Crystal record: Ca3Se2S (Pm)

Ca3Se2S was modelled from MgSe (R3m) by replacing 33.3% of the Se by S in an ordered pattern, then replacing Mg by Ca.

Method
r2SCAN: meta-GGA DFT (VASP), gave the structure
HSE06: hybrid DFT (VASP), at the r2SCAN geometry
PBEsol: plane-wave DFT (VASP), relaxed for itself

Computing times, on virtual CPUs of a shared Intel Xeon server
Method | k-points | One run
r2SCAN (VASP) | 5×3×2 | not given
r2SCAN (GPAW) | 5×3×2 | 11 min on 8 CPUs
PBEsol (VASP) | 5×3×2 | not given
mTASK (VASP) | 5×3×2 | not given
mBJ (VASP) | 5×3×2 | not given
HSE06 (VASP) | 3×2×1 | not given
DD-r2SCANH (VASP) | 3×2×1 | not given
One run is the wall time to compute the 12-atom cell from scratch, at fixed geometry with those k-points, plus any analysis of its bands, orbitals and charges, which differs between methods. One run of DD-r2SCANH (VASP) leaves out the run for its permittivity.

The cell's proportions changed by 54% as it relaxed. A machine-learned potential finds that this structure, once disturbed, distorts and gains at least 177 meV per atom. The formation energy's elemental references include the S8 molecule.

Properties
Property | r2SCAN | HSE06 | PBEsol
Band gap (eV) | 2.97 | 3.38 | 2.41
Formation energy (eV/atom) | −2.145 | n/a | −1.884
Volume per atom (Å³) | 29.29 | n/a | 28.20
Harmonic-mean electron mass (m_e) | 0.346 | n/a | 0.320

In r2SCAN the gap is direct; the valence edge is mainly Se p and S p. mBJ in the program VASP disagrees on the harmonic-mean electron mass, giving 1.462 m_e. mTASK in the program VASP disagrees on the band gap, giving 4.69 eV.

Stability
At 0 K, the machine-learned potential PET-OMAD-S finds it unstable against strain.

Structure
The crystal is monoclinic (Pm). Its primitive cell in extended XYZ format, in Å:
12
Lattice="-2.2313 -3.8648 0 -8.0013 4.6195 -0.226 2.3962 -1.3834 -8.4578" pbc="T T T"
Ca 2.111 -1.219 -8.079
Ca -2.89 -0.908 -8.097
Ca -0.125 0.072 -5.309
Ca -5.239 0.448 -5.423
Ca -7.843 1.952 -2.701
Ca -2.616 1.511 -2.525
S -0.186 0.107 -2.481
S -0.284 0.164 -8.177
Se -5.303 0.485 -2.557
Se -5.405 0.544 -8.306
Se 0.284 -2.741 -5.444
Se -2.568 1.482 -5.542